Crystal record: AuCuBrI (P3m1)

The starting structure is that of CuI (P3m1), with half of the I replaced by Br and half of the Cu replaced by Au in one ordered arrangement.

We optimised the atoms and lattice with plane-wave PBE+D3(BJ) in GPAW, keeping the symmetry. For comparison we relaxed it with the machine-learned potential PET-MAD-S 1.6+D3(BJ).

Computing times, on virtual CPUs of a shared server
Method | k-points | One run
PBE+D3(BJ) (GPAW) | 7×7×1 | 2.2 min on 2 CPUs
PET-MAD-S 1.6+D3(BJ) | n/a | under 1 s on 1 CPU
One run is the wall time to compute the 12-atom cell from scratch, at fixed geometry with those k-points, plus any analysis of its bands, orbitals and charges, which differs between methods.

A machine-learned potential finds that this structure, once disturbed, distorts and gains at least 53 meV per atom. Spin-orbit coupling is left out of the properties listed below, though the crystal holds I. The formation energy's elemental references include the Br2 molecule and the I2 molecule.

Property | Method and value
Band gap (eV) | PBE+D3(BJ) gives 0.14
Formation energy (eV/atom) | PBE+D3(BJ) gives −0.145, PET-MAD-S 1.6+D3(BJ) gives −0.179
Volume per atom (Å³) | PBE+D3(BJ) gives 25.94, PET-MAD-S 1.6+D3(BJ) gives 25.93

The PBE+D3(BJ) gap is so narrow that the bands may be crossed or inverted.

At 0 K, PET-MAD-S 1.6+D3(BJ) finds it unstable, with imaginary vibration at the zone centre (down to 72i cm⁻¹).

{"space_group": "P3m1 (No. 156)", "abc_angstrom": [4.088, 4.088, 21.505], "angles": [90, 90, 120], "sites": [["Cu", "1b", 0.3333, 0.6667, 0.0588], ["Cu", "1a", 0, 0, 0.4454], ["Cu", "1c", 0.6667, 0.3333, 0.7111], ["Br", "1a", 0, 0, 0.3208], ["Br", "1b", 0.3333, 0.6667, 0.1877], ["Br", "1b", 0.3333, 0.6667, 0.5084], ["I", "1a", 0, 0, 0.6458], ["I", "1c", 0.6667, 0.3333, 0.8486], ["I", "1a", 0, 0, 0.9934], ["Au", "1a", 0, 0, 0.7729], ["Au", "1a", 0, 0, 0.1199], ["Au", "1b", 0.3333, 0.6667, 0.387]]}